Crystal record: PbZn3SSe3 (P3m1)

PbZn3SSe3 was derived from PbCd3SSe3 (P3m1; itself made from CdSe by substitution) by replacing Cd by Zn.

Structure relaxed by HSE06 in the program VASP. Relaxed separately: r2SCAN (VASP) and the machine-learned potential PET-OMAD-S.

Computing times, on virtual CPUs of a shared Intel Xeon server
Method | k-points | One run
HSE06 (VASP) | 4×4×1 | not given
r2SCAN (VASP) | 7×7×2 | not given
GLLB-SC (GPAW) | 7×7×2 | 59 s on 2 CPUs
MS0 (VASP) | 7×7×2 | not given
M05 (VASP) | 4×4×1 | not given
PET-OMAD-S | n/a | under 1 s on 1 CPU
One run is the wall time to compute the 8-atom cell from scratch, at fixed geometry with those k-points, plus any analysis of its bands, orbitals and charges, which differs between methods. Semilocal runs correct the energies, forces and stresses of HSE06 (VASP) for a coarse k-mesh, and a single run's time leaves them out.

A machine-learned potential finds that this structure, once disturbed, distorts and gains at least 34 meV per atom. Spin-orbit coupling is left out of the properties listed below, though the crystal holds Pb. The formation energy's elemental references include the S8 molecule. The HSE06 k-mesh is coarse, which can put its gap about 0.05 eV off.

Property | HSE06 | r2SCAN | PET-OMAD-S
Band gap (eV) | 1.47 | 0.99 | n/a
Formation energy (eV/atom) | −0.704 | −0.714 | −0.555
Volume per atom (Å³) | 25.43 | 25.07 | 24.53
Harmonic-mean electron mass (m_e) | 0.819 | 0.845 | n/a

In HSE06 the gap is indirect. M05 typically makes a semiconductor's gap 0.8 eV too wide. The hybrid M05 in the program VASP disagrees on the band gap, giving 2.34 eV.

At 0 K, PET-OMAD-S finds a vibration that is very soft or unstable.

The crystal is trigonal (P3m1). Its primitive cell in JSON:
{"lattice_angstrom": [[4.0188, 0.0, 0.0], [-2.0094, 3.4804, 0.0], [0.0, 0.0, 14.5473]], "species": ["S", "Se", "Se", "Se", "Zn", "Zn", "Zn", "Pb"], "fractional": [[0.3333, 0.6667, 0.7274], [0.6667, 0.3333, 0.3994], [0.3333, 0.6667, 0.1734], [0.6667, 0.3333, 0.9463], [0.6667, 0.3333, 0.2248], [0.6667, 0.3333, 0.7717], [0.3333, 0.6667, 0.9984], [0.3333, 0.6667, 0.5103]]}